Tetragonal RuPtCuAl3 from first principles

RuPtCuAl3 was built from RuPtNiAl3 (P4mm; itself made from NiAl by substitution) by replacing Ni by Cu.

Method
Structure relaxed by PBE in the program VASP. Relaxed separately: the machine-learned potential SevenNet-l3i5.

Computing times, on virtual CPUs of a shared server
Method | k-points | One run
PBE (VASP) | 12×12×4 | 94 s on 1 CPU
r2SCAN (VASP) | 12×12×4 | 6.7 min on 1 CPU
SevenNet-l3i5 | n/a | under 1 s on 1 CPU
One run is the wall time to compute the 6-atom cell from scratch, at fixed geometry with those k-points, plus any analysis of its bands, orbitals and charges, which differs between methods.

The plasma energy is the unscreened one, from the bands' slopes on the Fermi surface, which was sampled on a fine grid of its own, and not on the k-mesh. It is not the plasmon's energy, which is shifted by transitions between bands. Among metals that have been measured, Drude fits to optical data mostly come within 10% of such values for simple and noble metals. They are up to about 40% lower for transition metals and their compounds, and lower still for strongly correlated ones. The mean over directions is a root mean square. Spin-orbit coupling can matter with Pt: in tests on metals with 5d elements, it lowered the plasma energy by 5% typically and 17% at most. The product ρλ of resistivity and mean free path follows from the Fermi surface alone, which was sampled on a fine grid of its own, and not on the k-mesh. It assumes one mean free path λ for all electrons, and gives neither ρ nor λ by itself. The smaller it is, the less resistivity a thin film's or wire's surfaces add. As a guide to real films it is rough: among metals that have been measured, fits to resistivity against thickness match it for some, and are larger for most, at times tenfold. The mean over directions is a harmonic one, and can be far from the value in any one direction: here the values in the basal plane and along c differ by a factor of up to 1.8. Spin-orbit coupling can matter with Pt: in tests on W and Pt, it raised ρλ by 10 to 25%.

Structure
The crystal is tetragonal (P4mm). Its primitive cell in POSCAR format:
RuPtCuAl3
1.0
3.0579 0 0
0 3.0579 0
0 0 8.8895
Al Cu Ru Pt
3 1 1 1
Direct
0.5 0.5 0.1734
0.5 0.5 0.5049
0.5 0.5 0.8191
0 0 0.3381
0 0 0.6616
0 0 0.0029

Stability
At 0 K, SevenNet-l3i5 finds no imaginary vibration in a supercell of 24 atoms.

Properties
Property | Method and value
Formation energy (eV/atom) | PBE gives −0.662, SevenNet-l3i5 gives −0.712
Volume per atom (Å³) | PBE gives 13.85, SevenNet-l3i5 gives 13.78
Drude plasma energy (mean over directions), in eV | PBE gives 4.97
Resistivity times mean free path, ρλ (mean over directions), in 10⁻¹⁶ Ω m² | PBE gives 14.3

It has no band gap in PBE.